Relaxed structures: ThZn2

Shear strain was applied to ThZn2 between [1-100] and [11-20]. The strain is the decrease of the right angle between them, in hundredths of a radian. Only the atoms relaxed in the strained cells.

ThZn2 (P6/mmm), unstable to distortion according to a learned potential, relaxed in r2SCAN:
{"group": "P6/mmm", "cell": {"a": 4.513, "c": 3.65}, "sites": [["Th", "1a", 0, 0, 0], ["Zn", "2d", "1/3", "2/3", 0.5]]}

ThZn2 (P6/mmm), +1.2% shear strain between [1-100] and [11-20], relaxed in r2SCAN:
{"group": "P2/m", "cell": {"a": 4.49, "b": 3.65, "c": 4.513, "beta": 119.48}, "sites": [["Th", "1a", 0, 0, 0], ["Zn", "2n", 0.3333, 0.5, 0.6661]]}

ThZn2 (P6/mmm), +1.2% shear strain between [1-100] and [11-20], relaxed in PBEsol:
{"group": "P2/m", "cell": {"a": 4.474, "b": 3.531, "c": 4.497, "beta": 119.48}, "sites": [["Th", "1a", 0, 0, 0], ["Zn", "2n", 0.3333, 0.5, 0.666]]}

ThZn2 (P6/mmm), +2.4% shear strain between [1-100] and [11-20], relaxed in r2SCAN:
{"group": "P2/m", "cell": {"a": 4.467, "b": 3.65, "c": 4.514, "beta": 118.97}, "sites": [["Th", "1a", 0, 0, 0], ["Zn", "2n", 0.3332, 0.5, 0.6655]]}

ThZn2 (P6/mmm), +2.4% shear strain between [1-100] and [11-20], relaxed in PBEsol:
{"group": "P2/m", "cell": {"a": 4.451, "b": 3.531, "c": 4.497, "beta": 118.97}, "sites": [["Th", "1a", 0, 0, 0], ["Zn", "2n", 0.3332, 0.5, 0.6654]]}

ThZn2 (P6/mmm), +3.6% shear strain between [1-100] and [11-20], relaxed in r2SCAN:
{"group": "P2/m", "cell": {"a": 4.443, "b": 3.65, "c": 4.514, "beta": 118.44}, "sites": [["Th", "1a", 0, 0, 0], ["Zn", "2n", 0.333, 0.5, 0.6649]]}

ThZn2 (P6/mmm), +3.6% shear strain between [1-100] and [11-20], relaxed in PBEsol:
{"group": "P2/m", "cell": {"a": 4.427, "b": 3.531, "c": 4.498, "beta": 118.44}, "sites": [["Th", "1a", 0, 0, 0], ["Zn", "2n", 0.333, 0.5, 0.6648]]}
